Relaxed structures: In3GaN4

One point defect at a time was put into In3GaN4: In-on-Ga antisite (site 2 of 2); In vacancy (site 1 of 6). The perfect cell has 48 atoms. Its lattice was held, and the atoms relaxed.

A neutral In-on-Ga antisite (site 2 of 2) in In3GaN4 (P3m1), 48-atom cell, relaxed in PBEsol (VASP):
{"group": "P31m", "cell": {"a": 5.972, "c": 22.481}, "sites": [["Ga", "2b", "1/3", "2/3", 0.2464], ["Ga", "3c", 0, 0.667, 0.8751], ["In", "1a", 0, 0, 0.2482], ["In", "1a", 0, 0, 0.4968], ["In", "1a", 0, 0, 0.7567], ["In", "1a", 0, 0, 0.9969], ["In", "2b", "1/3", "2/3", 0.4993], ["In", "2b", "1/3", "2/3", 0.7566], ["In", "2b", "1/3", "2/3", 0.9954], ["In", "3c", 0, 0.6613, 0.3694], ["In", "3c", 0, 0.6626, 0.125], ["In", "3c", 0, 0.6675, 0.6275], ["N", "1a", 0, 0, 0.1538], ["N", "1a", 0, 0, 0.4004], ["N", "1a", 0, 0, 0.6613], ["N", "1a", 0, 0, 0.8998], ["N", "2b", "1/3", "2/3", 0.1601], ["N", "2b", "1/3", "2/3", 0.4042], ["N", "2b", "1/3", "2/3", 0.6609], ["N", "2b", "1/3", "2/3", 0.8989], ["N", "3c", 0, 0.6406, 0.2731], ["N", "3c", 0, 0.6649, 0.0294], ["N", "3c", 0, 0.6667, 0.7894], ["N", "3c", 0, 0.6687, 0.532]]}

A neutral In vacancy (site 1 of 6) in In3GaN4 (P3m1), 48-atom cell, spin-polarized, relaxed in PBEsol (VASP):
{"group": "P31m", "cell": {"a": 5.972, "c": 22.481}, "sites": [["Ga", "1a", 0, 0, 0.2469], ["Ga", "2b", "1/3", "2/3", 0.2465], ["Ga", "3c", 0, 0.666, 0.8756], ["In", "1a", 0, 0, 0.4976], ["In", "1a", 0, 0, 0.7568], ["In", "2b", "1/3", "2/3", 0.4976], ["In", "2b", "1/3", "2/3", 0.7563], ["In", "2b", "1/3", "2/3", 0.9951], ["In", "3c", 0, 0.6666, 0.3681], ["In", "3c", 0, 0.667, 0.627], ["In", "3c", 0, 0.6685, 0.1271], ["N", "1a", 0, 0, 0.1613], ["N", "1a", 0, 0, 0.4019], ["N", "1a", 0, 0, 0.6609], ["N", "1a", 0, 0, 0.8917], ["N", "2b", "1/3", "2/3", 0.1611], ["N", "2b", "1/3", "2/3", 0.402], ["N", "2b", "1/3", "2/3", 0.6606], ["N", "2b", "1/3", "2/3", 0.8992], ["N", "3c", 0, 0.6455, 0.0332], ["N", "3c", 0, 0.6657, 0.7893], ["N", "3c", 0, 0.6667, 0.5313], ["N", "3c", 0, 0.6667, 0.2714]]}
